Relaxed structures from a DFT study of interstitial F in GaAs (F-43m)

They can include metastable forms, forms that only their symmetry keeps from distorting, and reference structures, such as a clean host or a free molecule. Many lattices were held, and may come from another functional.

A supercell with the defect (32 As, 1 F and 32 Ga atoms, charge -1), relaxed in r2SCAN:
65
Lattice="0 11.3437 0 -11.3437 0 0 0 0 11.3437" pbc="T T T"
Ga -2.863 2.839 0.004
Ga -5.685 5.658 0.016
Ga -0.004 5.698 0.004
Ga -8.504 8.481 0.004
Ga -2.823 8.52 0.016
Ga -5.645 11.339 0.004
As -4.253 1.418 1.436
As -7.122 4.221 1.384
As -1.414 4.251 1.414
As -9.925 7.09 1.436
As -4.253 7.09 1.415
As -7.091 9.929 1.414
As -1.384 9.959 1.384
As -9.925 1.418 1.49
Ga -5.685 2.851 2.823
Ga -8.492 5.658 2.823
Ga -2.836 5.671 2.835
Ga -5.672 8.507 2.835
Ga -0.016 8.52 2.823
Ga -2.823 11.327 2.823
Ga -0.004 2.839 2.862
Ga -8.503 11.339 2.862
As -7.07 1.418 4.253
As -1.436 1.418 4.253
As -9.925 4.273 4.253
As -4.253 4.252 4.253
As -7.091 7.09 4.253
As -1.415 7.09 4.253
As -9.925 9.907 4.253
As -4.253 9.928 4.253
Ga -8.504 2.839 5.646
Ga -0.004 11.339 5.645
Ga -2.823 2.851 5.685
Ga -5.672 5.671 5.672
Ga -0.017 5.658 5.685
Ga -8.492 8.519 5.685
Ga -2.835 8.507 5.672
Ga -5.685 11.326 5.685
As -9.925 1.418 7.016
As -4.253 1.418 7.07
As -1.384 4.221 7.122
As -7.092 4.251 7.091
As -9.925 7.09 7.07
As -4.253 7.09 7.091
As -1.414 9.929 7.091
As -7.122 9.958 7.122
Ga -5.646 2.839 8.504
Ga -8.504 5.697 8.504
Ga -2.823 5.658 8.492
Ga -5.685 8.519 8.492
Ga -0.004 8.48 8.504
Ga -2.862 11.338 8.503
Ga -8.589 0.08 8.589
Ga -11.261 2.752 8.591
F -9.926 1.418 9.926
As -7.016 1.418 9.925
As -1.49 1.418 9.925
As -9.925 4.327 9.925
As -4.253 4.273 9.925
As -7.07 7.09 9.925
As -1.436 7.09 9.925
As -9.925 9.853 9.925
As -4.253 9.907 9.924
Ga -11.262 0.081 11.262
Ga -8.59 2.753 11.261

A supercell with the defect (108 As, 1 F and 108 Ga atoms, charge -1), relaxed in r2SCAN:
217
Lattice="0 17.0155 0 -17.0155 0 0 0 0 17.0155" pbc="T T T"
Ga -5.671 0 0
Ga -8.508 2.836 0
Ga -2.864 2.84 0.004
Ga -11.36 5.656 0.018
Ga -0.004 5.7 0.004
Ga -14.179 8.507 0
Ga -8.509 8.507 0.002
Ga -5.67 11.345 0.002
Ga 0 11.344 0
Ga -14.175 14.151 0.004
Ga -2.82 14.196 0.018
Ga -11.315 17.011 0.004
As -9.918 1.421 1.431
As -4.261 1.414 1.431
As -12.798 4.218 1.382
As -1.413 4.249 1.413
As -7.089 4.255 1.419
As -15.594 7.097 1.431
As -9.928 7.087 1.417
As -4.254 7.089 1.419
As -12.76 9.926 1.419
As -7.09 9.926 1.419
As -1.419 9.925 1.419
As -15.601 12.754 1.431
As -9.926 12.762 1.419
As -4.252 12.764 1.417
As -12.767 15.602 1.413
As -7.091 15.596 1.419
As -1.382 15.633 1.382
As -15.598 1.418 1.494
Ga -8.504 0.002 2.84
Ga -5.675 2.834 2.84
Ga -11.36 2.854 2.82
Ga -14.161 5.656 2.82
Ga -8.51 5.672 2.836
Ga -2.829 5.665 2.829
Ga -17.014 8.511 2.84
Ga -11.344 8.505 2.836
Ga -5.671 8.507 2.836
Ga -14.181 11.341 2.84
Ga -8.508 11.345 2.836
Ga -2.836 11.346 2.836
Ga -11.35 14.186 2.829
Ga -5.669 14.18 2.836
Ga -0.018 14.196 2.82
Ga -2.82 16.997 2.82
Ga -0.004 2.84 2.864
Ga -14.175 17.011 2.864
As -12.749 1.421 4.261
As -7.09 1.418 4.26
As -1.431 1.414 4.261
As -15.594 4.266 4.261
As -9.928 4.252 4.252
As -4.254 4.255 4.254
As -12.763 7.087 4.252
As -7.09 7.09 4.254
As -1.419 7.089 4.254
As -15.598 9.926 4.26
As -9.926 9.925 4.254
As -4.254 9.926 4.254
As -12.761 12.762 4.254
As -7.09 12.761 4.254
As -1.417 12.764 4.252
As -15.601 15.585 4.261
As -9.926 15.596 4.254
As -4.252 15.599 4.252
Ga -11.339 0.002 5.675
Ga 0 0 5.671
Ga -14.179 2.836 5.671
Ga -8.509 2.838 5.67
Ga -2.84 2.834 5.675
Ga -17.014 5.676 5.675
Ga -11.344 5.672 5.669
Ga -5.671 5.672 5.671
Ga -14.178 8.507 5.67
Ga -8.508 8.508 5.671
Ga -2.836 8.507 5.671
Ga -11.343 11.345 5.671
Ga -5.671 11.344 5.671
Ga -0.002 11.345 5.67
Ga -14.181 14.175 5.675
Ga -8.508 14.179 5.671
Ga -2.836 14.18 5.669
Ga -5.67 17.014 5.67
As -15.598 1.418 7.09
As -9.92 1.418 7.09
As -4.26 1.418 7.09
As -12.76 4.255 7.091
As -7.09 4.255 7.09
As -1.419 4.255 7.089
As -15.598 7.096 7.09
As -9.926 7.09 7.09
As -4.254 7.09 7.09
As -12.761 9.926 7.09
As -7.09 9.926 7.09
As -1.419 9.926 7.09
As -15.598 12.756 7.09
As -9.926 12.761 7.09
As -4.254 12.761 7.09
As -12.76 15.596 7.089
As -7.09 15.596 7.09
As -1.419 15.596 7.091
Ga -14.179 0 8.508
Ga -2.84 0.002 8.504
Ga -11.339 2.834 8.504
Ga -5.67 2.838 8.509
Ga 0 2.836 8.508
Ga -14.181 5.676 8.504
Ga -8.508 5.672 8.508
Ga -2.836 5.672 8.51
Ga -11.343 8.507 8.508
Ga -5.671 8.508 8.508
Ga -0.002 8.507 8.509
Ga -14.178 11.345 8.509
Ga -8.508 11.344 8.508
Ga -2.836 11.345 8.508
Ga -17.014 14.175 8.504
Ga -11.344 14.18 8.51
Ga -5.671 14.179 8.508
Ga -8.509 17.014 8.509
As -12.749 1.414 9.918
As -7.09 1.418 9.92
As -1.431 1.421 9.918
As -15.601 4.266 9.918
As -9.926 4.255 9.926
As -4.252 4.252 9.928
As -12.761 7.089 9.926
As -7.09 7.09 9.926
As -1.417 7.087 9.928
As -15.598 9.926 9.92
As -9.926 9.926 9.926
As -4.254 9.925 9.926
As -12.763 12.764 9.928
As -7.09 12.761 9.926
As -1.419 12.762 9.926
As -15.594 15.585 9.918
As -9.928 15.599 9.928
As -4.254 15.596 9.926
Ga -5.675 0.002 11.339
Ga -14.175 2.84 11.315
Ga -8.504 2.834 11.339
Ga -5.669 5.672 11.343
Ga -14.181 8.511 11.339
Ga -8.508 8.507 11.343
Ga -2.836 8.505 11.343
Ga -17.014 11.341 11.339
Ga -11.344 11.346 11.343
Ga -5.671 11.345 11.343
Ga -8.51 14.18 11.343
Ga -0.004 17.011 11.315
Ga -2.82 2.854 11.36
Ga -11.35 5.665 11.35
Ga -0.018 5.656 11.36
Ga -14.161 14.196 11.36
Ga -2.829 14.186 11.35
Ga -11.36 16.997 11.36
As -15.598 1.418 12.686
As -9.918 1.414 12.749
As -4.261 1.421 12.749
As -15.601 7.097 12.749
As -15.594 12.754 12.749
As -12.767 4.249 12.767
As -1.382 4.218 12.798
As -7.091 4.255 12.761
As -9.926 7.089 12.761
As -4.252 7.087 12.763
As -12.76 9.925 12.761
As -7.09 9.926 12.761
As -1.419 9.926 12.761
As -9.928 12.764 12.763
As -4.254 12.762 12.761
As -12.798 15.633 12.798
As -7.089 15.596 12.761
As -1.413 15.602 12.767
Ga -8.508 0 14.179
Ga -11.315 2.84 14.175
Ga -5.671 2.836 14.179
Ga -14.175 5.7 14.175
Ga -8.504 5.676 14.181
Ga -2.82 5.656 14.161
Ga -11.339 8.511 14.181
Ga -5.67 8.507 14.178
Ga 0 8.507 14.179
Ga -14.179 11.344 14.179
Ga -8.509 11.345 14.178
Ga -2.84 11.341 14.181
Ga -11.36 14.196 14.161
Ga -5.675 14.175 14.181
Ga -0.004 14.151 14.175
Ga -2.864 17.011 14.175
Ga -14.265 0.085 14.265
Ga -16.93 2.751 14.265
F -15.598 1.418 15.598
As -12.686 1.418 15.598
As -7.09 1.418 15.598
As -1.494 1.418 15.598
As -15.598 4.329 15.598
As -9.918 4.266 15.601
As -4.261 4.266 15.594
As -12.749 7.097 15.601
As -7.09 7.096 15.598
As -1.431 7.097 15.594
As -15.598 9.926 15.598
As -9.92 9.926 15.598
As -4.26 9.926 15.598
As -12.749 12.754 15.594
As -7.09 12.756 15.598
As -1.431 12.754 15.601
As -15.598 15.522 15.598
As -9.918 15.585 15.594
As -4.261 15.585 15.601
Ga -16.93 0.085 16.93
Ga -14.265 2.751 16.93
Ga -5.675 5.676 17.014
Ga -2.84 8.511 17.014
Ga -11.339 11.341 17.014
Ga -8.504 14.175 17.014

A supercell with the defect (32 As, 1 F and 32 Ga atoms, charge -1), relaxed in HSE06 with r2SCAN's correction to the forces for the k-mesh:
65
Lattice="0 11.3332 0 -11.3332 0 0 0 0 11.3332" pbc="T T T"
Ga -2.858 2.836 0.004
Ga -5.679 5.654 0.015
Ga -0.004 5.691 0.004
Ga -8.496 8.474 0.004
Ga -2.821 8.512 0.015
Ga -5.641 11.329 0.004
As -4.249 1.417 1.434
As -7.114 4.219 1.384
As -1.413 4.247 1.413
As -9.916 7.083 1.434
As -4.249 7.083 1.414
As -7.085 9.919 1.413
As -1.384 9.949 1.384
As -9.915 1.417 1.486
Ga -5.679 2.848 2.821
Ga -8.485 5.654 2.821
Ga -2.833 5.665 2.833
Ga -5.667 8.5 2.833
Ga -0.015 8.512 2.821
Ga -2.821 11.317 2.821
Ga -0.004 2.836 2.858
Ga -8.496 11.329 2.858
As -7.065 1.417 4.249
As -1.434 1.417 4.249
As -4.249 4.248 4.249
As -9.916 4.268 4.249
As -7.085 7.083 4.249
As -1.414 7.083 4.249
As -9.916 9.899 4.249
As -4.249 9.918 4.249
Ga -8.496 2.836 5.642
Ga -0.004 11.329 5.641
Ga -2.821 2.848 5.679
Ga -5.667 5.665 5.667
Ga -0.015 5.654 5.678
Ga -8.485 8.511 5.679
Ga -2.833 8.499 5.667
Ga -5.678 11.317 5.678
As -9.916 1.416 7.013
As -4.249 1.417 7.065
As -7.085 4.247 7.085
As -1.384 4.219 7.114
As -9.916 7.083 7.065
As -4.249 7.083 7.085
As -7.114 9.948 7.114
As -1.413 9.919 7.085
Ga -5.642 2.836 8.496
Ga -8.496 5.691 8.496
Ga -2.821 5.654 8.485
Ga -5.679 8.511 8.485
Ga -0.004 8.474 8.496
Ga -2.858 11.329 8.496
Ga -8.576 0.075 8.576
Ga -11.256 2.755 8.577
F -9.917 1.416 9.918
As -7.013 1.416 9.916
As -1.486 1.417 9.915
As -9.916 4.32 9.916
As -4.249 4.268 9.916
As -7.065 7.083 9.916
As -1.434 7.083 9.916
As -9.916 9.846 9.915
As -4.249 9.899 9.916
Ga -11.254 0.078 11.254
Ga -8.578 2.755 11.255

A supercell with the defect (32 As, 1 F and 32 Ga atoms, charge -1), relaxed in PBEsol with r2SCAN's correction to the forces for the k-mesh:
65
Lattice="0 11.3667 0 -11.3667 0 0 0 0 11.3667" pbc="T T T"
Ga -2.87 2.846 0.005
Ga -5.697 5.67 0.018
Ga -0.005 5.711 0.005
Ga -8.52 8.497 0.005
Ga -2.829 8.538 0.018
Ga -5.656 11.361 0.005
As -4.262 1.421 1.441
As -7.141 4.226 1.383
As -1.417 4.26 1.417
As -9.945 7.105 1.441
As -4.262 7.105 1.418
As -7.107 9.949 1.417
As -1.383 9.983 1.383
As -9.945 1.421 1.493
Ga -5.697 2.859 2.829
Ga -8.507 5.67 2.829
Ga -2.841 5.682 2.841
Ga -5.684 8.525 2.841
Ga -0.018 8.538 2.829
Ga -2.829 11.348 2.829
Ga -0.005 2.846 2.87
Ga -8.52 11.361 2.87
As -7.083 1.421 4.262
As -1.441 1.421 4.262
As -9.945 4.283 4.262
As -4.262 4.261 4.262
As -7.106 7.105 4.262
As -1.418 7.105 4.262
As -9.945 9.926 4.262
As -4.262 9.948 4.262
Ga -8.52 2.846 5.656
Ga -2.829 2.859 5.697
Ga -5.684 5.682 5.684
Ga -0.018 5.67 5.697
Ga -8.507 8.538 5.697
Ga -2.841 8.525 5.684
Ga -5.697 11.348 5.697
Ga -0.005 11.361 5.656
As -9.945 1.421 7.031
As -4.262 1.421 7.083
As -1.383 4.226 7.141
As -7.107 4.26 7.107
As -9.945 7.105 7.083
As -4.262 7.105 7.106
As -1.417 9.949 7.107
As -7.141 9.983 7.141
Ga -5.656 2.846 8.52
Ga -8.52 5.711 8.52
Ga -2.829 5.67 8.507
Ga -5.697 8.538 8.507
Ga -0.005 8.497 8.52
Ga -2.87 11.361 8.52
Ga -8.607 0.081 8.607
Ga -11.286 2.76 8.607
F -9.946 1.421 9.946
As -7.031 1.421 9.945
As -1.493 1.421 9.945
As -9.945 4.336 9.945
As -4.262 4.283 9.945
As -7.083 7.105 9.945
As -1.441 7.105 9.945
As -9.945 9.873 9.945
As -4.262 9.926 9.945
Ga -11.286 0.081 11.286
Ga -8.607 2.76 11.286
